Relaxed structures: WMo3Te8

In WMo3Te8, one Te atom in 24 (site 4 of 4) was replaced by As, Sb or I. All runs used one cell of 36 atoms, in which the atoms and the lattice relaxed.

WMo3Te8 (P-6m2), relaxed in rev-vdW-DF2 (VASP):
{"group": "P-6m2", "cell": {"a": 3.535, "c": 28.151}, "sites": [["Mo", "1c", "1/3", "2/3", 0], ["Mo", "2i", "2/3", "1/3", 0.2498], ["Te", "2h", "1/3", "2/3", 0.1853], ["Te", "2h", "1/3", "2/3", 0.3143], ["Te", "2i", "2/3", "1/3", 0.0645], ["Te", "2i", "2/3", "1/3", 0.4352], ["W", "1d", "1/3", "2/3", 0.5]]}

As substituting for Te (site 4 of 4) in WMo3Te8 (P-6m2), 1 in 24, relaxed in rev-vdW-DF2 (VASP):
{"group": "P31m", "cell": {"a": 6.118, "c": 27.803}, "sites": [["As", "1a", 0, 0, 0.4364], ["Mo", "1a", 0, 0, 0.2534], ["Mo", "1a", 0, 0, 0.7485], ["Mo", "2b", "1/3", "2/3", 0.254], ["Mo", "2b", "1/3", "2/3", 0.7486], ["Mo", "3c", 0, 0.3333, 0.0015], ["Te", "1a", 0, 0, 0.0668], ["Te", "1a", 0, 0, 0.5634], ["Te", "1a", 0, 0, 0.9361], ["Te", "2b", "1/3", "2/3", 0.0667], ["Te", "2b", "1/3", "2/3", 0.4315], ["Te", "2b", "1/3", "2/3", 0.5597], ["Te", "2b", "1/3", "2/3", 0.9361], ["Te", "3c", 0, 0.3311, 0.3189], ["Te", "3c", 0, 0.3332, 0.8139], ["Te", "3c", 0, 0.3337, 0.6832], ["Te", "3c", 0, 0.3341, 0.1884], ["W", "3c", 0, 0.3201, 0.4948]]}

Sb substituting for Te (site 4 of 4) in WMo3Te8 (P-6m2), 1 in 24, relaxed in rev-vdW-DF2 (VASP):
{"group": "P31m", "cell": {"a": 6.131, "c": 27.851}, "sites": [["Mo", "1a", 0, 0, 0.2527], ["Mo", "1a", 0, 0, 0.7491], ["Mo", "2b", "1/3", "2/3", 0.253], ["Mo", "2b", "1/3", "2/3", 0.7491], ["Mo", "3c", 0, 0.3333, 0.0011], ["Sb", "1a", 0, 0, 0.4309], ["Te", "1a", 0, 0, 0.0662], ["Te", "1a", 0, 0, 0.562], ["Te", "1a", 0, 0, 0.9359], ["Te", "2b", "1/3", "2/3", 0.0662], ["Te", "2b", "1/3", "2/3", 0.4324], ["Te", "2b", "1/3", "2/3", 0.5627], ["Te", "2b", "1/3", "2/3", 0.9359], ["Te", "3c", 0, 0.3316, 0.3178], ["Te", "3c", 0, 0.3332, 0.6839], ["Te", "3c", 0, 0.3334, 0.8142], ["Te", "3c", 0, 0.3338, 0.1877], ["W", "3c", 0, 0.3331, 0.4969]]}

I substituting for Te (site 4 of 4) in WMo3Te8 (P-6m2), 1 in 24, relaxed in rev-vdW-DF2 (VASP):
{"group": "P31m", "cell": {"a": 6.115, "c": 28.157}, "sites": [["I", "1a", 0, 0, 0.44], ["Mo", "1a", 0, 0, 0.2496], ["Mo", "1a", 0, 0, 0.7504], ["Mo", "2b", "1/3", "2/3", 0.25], ["Mo", "2b", "1/3", "2/3", 0.7501], ["Mo", "3c", 0, 0.3334, 0.0001], ["Te", "1a", 0, 0, 0.0647], ["Te", "1a", 0, 0, 0.5591], ["Te", "1a", 0, 0, 0.9356], ["Te", "2b", "1/3", "2/3", 0.0647], ["Te", "2b", "1/3", "2/3", 0.4314], ["Te", "2b", "1/3", "2/3", 0.5682], ["Te", "2b", "1/3", "2/3", 0.9356], ["Te", "3c", 0, 0.3323, 0.3144], ["Te", "3c", 0, 0.3325, 0.6857], ["Te", "3c", 0, 0.3337, 0.8148], ["Te", "3c", 0, 0.3339, 0.1853], ["W", "3c", 0, 0.3693, 0.4999]]}
